Relaxed structures: Sc2Cu4Ga3Al

In Sc2Cu4Ga3Al, one Cu atom in 16 (site 1 of 3) was replaced by Mn, Ni or Zn. All runs used one cell of 40 atoms, in which the atoms and the lattice relaxed.

Mn substituting for Cu (site 1 of 3) in Sc2Cu4Ga3Al (P-4m2), 1 in 16, spin-polarized, relaxed in r2SCAN:
{"group": "I-4m2", "cell": {"a": 7.758, "c": 20.958}, "sites": [["Al", "2c", 0, 0.5, 0.25], ["Al", "2d", 0, 0.5, 0.75], ["Al", "4e", 0, 0, 0.251], ["Cu", "2b", 0, 0, 0.5], ["Cu", "4f", 0, 0.5, 0.0006], ["Cu", "8g", 0.248, 0.248, 0], ["Cu", "8i", 0, 0.2494, 0.8187], ["Cu", "8i", 0, 0.2512, 0.3212], ["Ga", "8h", 0.2484, 0.2516, 0.25], ["Ga", "8i", 0, 0.2491, 0.4314], ["Ga", "8i", 0, 0.2586, 0.9282], ["Mn", "2a", 0, 0, 0], ["Sc", "8i", 0, 0.2484, 0.1263], ["Sc", "8i", 0, 0.2495, 0.6273]]}

Mn substituting for Cu (site 1 of 3) in Sc2Cu4Ga3Al (P-4m2), 1 in 16, spin-polarized, relaxed in PBEsol:
{"group": "I-4m2", "cell": {"a": 7.603, "c": 21.357}, "sites": [["Al", "2c", 0, 0.5, 0.25], ["Al", "2d", 0, 0.5, 0.75], ["Al", "4e", 0, 0, 0.2503], ["Cu", "2b", 0, 0, 0.5], ["Cu", "4f", 0, 0.5, 0.0002], ["Cu", "8g", 0.2491, 0.2491, 0], ["Cu", "8i", 0, 0.2501, 0.8206], ["Cu", "8i", 0, 0.2507, 0.3219], ["Ga", "8h", 0.2492, 0.2508, 0.25], ["Ga", "8i", 0, 0.2494, 0.4299], ["Ga", "8i", 0, 0.253, 0.9285], ["Mn", "2a", 0, 0, 0], ["Sc", "8i", 0, 0.2471, 0.126], ["Sc", "8i", 0, 0.2514, 0.6278]]}

Ni substituting for Cu (site 1 of 3) in Sc2Cu4Ga3Al (P-4m2), 1 in 16, relaxed in r2SCAN:
{"group": "I-4m2", "cell": {"a": 7.775, "c": 20.68}, "sites": [["Al", "2c", 0, 0.5, 0.25], ["Al", "2d", 0, 0.5, 0.75], ["Al", "4e", 0, 0, 0.2495], ["Cu", "2b", 0, 0, 0.5], ["Cu", "4f", 0, 0.5, 0.5007], ["Cu", "8g", 0.2498, 0.2498, 0], ["Cu", "8i", 0, 0.2495, 0.3201], ["Cu", "8i", 0, 0.2507, 0.8208], ["Ga", "8h", 0.2495, 0.2505, 0.75], ["Ga", "8i", 0, 0.2435, 0.9325], ["Ga", "8i", 0, 0.2496, 0.4314], ["Ni", "2a", 0, 0, 0], ["Sc", "8i", 0, 0.2508, 0.1247], ["Sc", "8i", 0, 0.2511, 0.625]]}

Ni substituting for Cu (site 1 of 3) in Sc2Cu4Ga3Al (P-4m2), 1 in 16, relaxed in PBEsol:
{"group": "I-4m2", "cell": {"a": 7.706, "c": 20.738}, "sites": [["Al", "2c", 0, 0.5, 0.25], ["Al", "2d", 0, 0.5, 0.75], ["Al", "4e", 0, 0, 0.2496], ["Cu", "2b", 0, 0, 0.5], ["Cu", "4f", 0, 0.5, 0.5007], ["Cu", "8g", 0.2499, 0.2499, 0], ["Cu", "8i", 0, 0.2495, 0.3205], ["Cu", "8i", 0, 0.2507, 0.8212], ["Ga", "8h", 0.2496, 0.2504, 0.75], ["Ga", "8i", 0, 0.2438, 0.932], ["Ga", "8i", 0, 0.2497, 0.431], ["Ni", "2a", 0, 0, 0], ["Sc", "8i", 0, 0.2507, 0.1246], ["Sc", "8i", 0, 0.2512, 0.625]]}

Zn substituting for Cu (site 1 of 3) in Sc2Cu4Ga3Al (P-4m2), 1 in 16, relaxed in r2SCAN:
{"group": "I-4m2", "cell": {"a": 7.819, "c": 20.607}, "sites": [["Al", "2c", 0, 0.5, 0.25], ["Al", "2d", 0, 0.5, 0.75], ["Al", "4e", 0, 0, 0.2503], ["Cu", "2b", 0, 0, 0.5], ["Cu", "4f", 0, 0.5, 0.0012], ["Cu", "8g", 0.2498, 0.2498, 0], ["Cu", "8i", 0, 0.2495, 0.8193], ["Cu", "8i", 0, 0.2505, 0.3203], ["Ga", "8h", 0.2494, 0.2506, 0.25], ["Ga", "8i", 0, 0.2497, 0.4321], ["Ga", "8i", 0, 0.2577, 0.9306], ["Sc", "8i", 0, 0.2489, 0.6249], ["Sc", "8i", 0, 0.249, 0.1248], ["Zn", "2a", 0, 0, 0]]}

Zn substituting for Cu (site 1 of 3) in Sc2Cu4Ga3Al (P-4m2), 1 in 16, relaxed in PBEsol:
{"group": "I-4m2", "cell": {"a": 7.754, "c": 20.642}, "sites": [["Al", "2c", 0, 0.5, 0.25], ["Al", "2d", 0, 0.5, 0.75], ["Al", "4e", 0, 0, 0.2503], ["Cu", "2b", 0, 0, 0.5], ["Cu", "4f", 0, 0.5, 0.0014], ["Cu", "8g", 0.25, 0.25, 0], ["Cu", "8i", 0, 0.2494, 0.8198], ["Cu", "8i", 0, 0.2505, 0.3206], ["Ga", "8h", 0.2495, 0.2505, 0.25], ["Ga", "8i", 0, 0.2495, 0.4316], ["Ga", "8i", 0, 0.258, 0.9304], ["Sc", "8i", 0, 0.2487, 0.6249], ["Sc", "8i", 0, 0.2489, 0.1247], ["Zn", "2a", 0, 0, 0]]}

Zn substituting for Cu (site 1 of 3) in Sc2Cu4Ga3Al (P-4m2), 1 in 16, relaxed in HSE06:
{"group": "I-4m2", "cell": {"a": 7.87, "c": 20.787}, "sites": [["Al", "2c", 0, 0.5, 0.25], ["Al", "2d", 0, 0.5, 0.75], ["Al", "4e", 0, 0, 0.2504], ["Cu", "2b", 0, 0, 0.5], ["Cu", "4f", 0, 0.5, 0.0012], ["Cu", "8g", 0.2489, 0.2489, 0], ["Cu", "8i", 0, 0.2494, 0.819], ["Cu", "8i", 0, 0.2506, 0.3203], ["Ga", "8h", 0.2492, 0.2508, 0.25], ["Ga", "8i", 0, 0.2496, 0.432], ["Ga", "8i", 0, 0.2584, 0.9301], ["Sc", "8i", 0, 0.2487, 0.1251], ["Sc", "8i", 0, 0.2487, 0.6252], ["Zn", "2a", 0, 0, 0]]}
